CsAgI2 (P4/nmm)

This crystal was derived from CsLiI2 (P4/nmm) by replacing Li by Ag.

Method
We optimised the atoms and lattice with plane-wave HSE06 in our DFT code, keeping the symmetry. For comparison we relaxed it with r2SCAN (our DFT code) and the machine-learned potential PET-MAD-S 1.6.

Computing times, on virtual CPUs of a shared AMD EPYC server
Method | k-points | One run
HSE06 (our DFT code) | 5×5×3 | 58 s on 4 CPUs
r2SCAN (our DFT code) | 5×5×3 | 62 s on 1 CPU
MS0 (VASP) | 5×5×3 | not given
r2SCAN+D4 (our DFT code) | 5×5×3 | 33 s on 1 CPU
DD-r2SCANH (our DFT code) | 3×3×2 | 2.1 min on 2 CPUs
PET-MAD-S 1.6 | n/a | under 1 s on 1 CPU
One run is the wall time to compute the 8-atom cell from scratch, at fixed geometry with those k-points, plus any analysis of its bands, orbitals and charges, which differs between methods. One run of DD-r2SCANH (our DFT code) leaves out the run for its permittivity.

A machine-learned potential finds that this structure, once disturbed, distorts and gains at least 19 meV per atom. Spin-orbit coupling is left out of the properties listed below, though the crystal holds I. The formation energy's elemental references include the I2 molecule.

Structure
Tetragonal, P4/nmm (No. 129, origin choice 1), with a = 5.685 Å, c = 10.949 Å
Ag 2c (0, 1/2, 0.0973)
I 2a (0, 0, 0), 2c (0, 1/2, 0.3524)
Cs 2c (1/2, 0, 0.2896)

Properties
Property | Method and value
Band gap (eV) | HSE06 gives 2.39, r2SCAN gives 1.78
Formation energy (eV/atom) | HSE06 gives −1.109, r2SCAN gives −1.172, PET-MAD-S 1.6 gives −1.174
Volume per atom (Å³) | HSE06 gives 44.23, r2SCAN gives 43.31, PET-MAD-S 1.6 gives 42.97
Bulk modulus (GPa) | PET-MAD-S 1.6 gives 12
Harmonic-mean electron mass (m_e) | r2SCAN gives 0.418
Harmonic-mean hole mass (m_e) | r2SCAN gives 0.67

In HSE06 the gap is indirect. The hybrid DD-r2SCANH in our DFT code disagrees on the band gap, giving 3.55 eV. Local-orbital PBEsol in the program SIESTA disagrees on the volume per atom, giving 39.28 Å³.

Stability
At 0 K, HSE06 finds no imaginary vibration at the zone centre, though PBEsol in our DFT code finds almost no stiffness against one strain.